Crystal record: Ru4IrCo9 (P3m1)

The starting structure is that of Co (P6_3/mmc), with 1/14 of the Co replaced by Ir and 2/7 of the Co replaced by Ru in one ordered arrangement.

How was it computed?
Structure relaxed by PBEsol in our DFT code. Relaxed separately: the machine-learned potential MACE-MPA-0 and LDA (VASP).

Computing times, on virtual CPUs of a shared AMD EPYC server
Method | k-points | One run
PBEsol (our DFT code) | 13×13×1 | 73 s on 4 CPUs
LDA (VASP) | 13×13×1 | not given
MACE-MPA-0 | n/a | under 1 s on 1 CPU
One run is the wall time to compute the 14-atom cell from scratch, at fixed geometry with those k-points, plus any analysis of its bands, orbitals and charges, which differs between methods.

The density of states is a broadened average over interpolated bands, and can be 20% or more from the value at the Fermi level itself. The spins were started parallel, and another order may lie lower.

Where are the atoms?
The crystal is trigonal (P3m1). Its primitive cell in POSCAR format:
Ru4IrCo9
1.0
2.5932 0 0
-1.2966 2.2458 0
0 0 28.0701
Co Ru Ir
9 4 1
Direct
0.6667 0.3333 0.0374
0 0 0.1058
0.6667 0.3333 0.1739
0 0 0.3956
0.6667 0.3333 0.4635
0 0 0.5315
0 0 0.6757
0.6667 0.3333 0.9007
0 0 0.9687
0 0 0.2467
0.6667 0.3333 0.3227
0.6667 0.3333 0.6036
0.6667 0.3333 0.7478
0 0 0.8261

What does the calculation predict?
Property | Method and value
Formation energy (eV/atom) | PBEsol gives 0.107, MACE-MPA-0 gives 0.106, LDA gives 0.106
Bulk modulus (GPa) | MACE-MPA-0 gives 232
Density of states within 0.4 eV of E_F (states/eV per atom) | PBEsol gives 1.10, LDA gives 1.19

rMGGAC in the program VASP has no result, as it failed a test of convergence. The hybrid HSE06 in our DFT code has no result, as its electronic state failed the program's own checks.

What is known of its stability?
At 0 K, MACE-MPA-0 finds no imaginary vibration at the zone centre. In PBEsol it is unstable against its elements.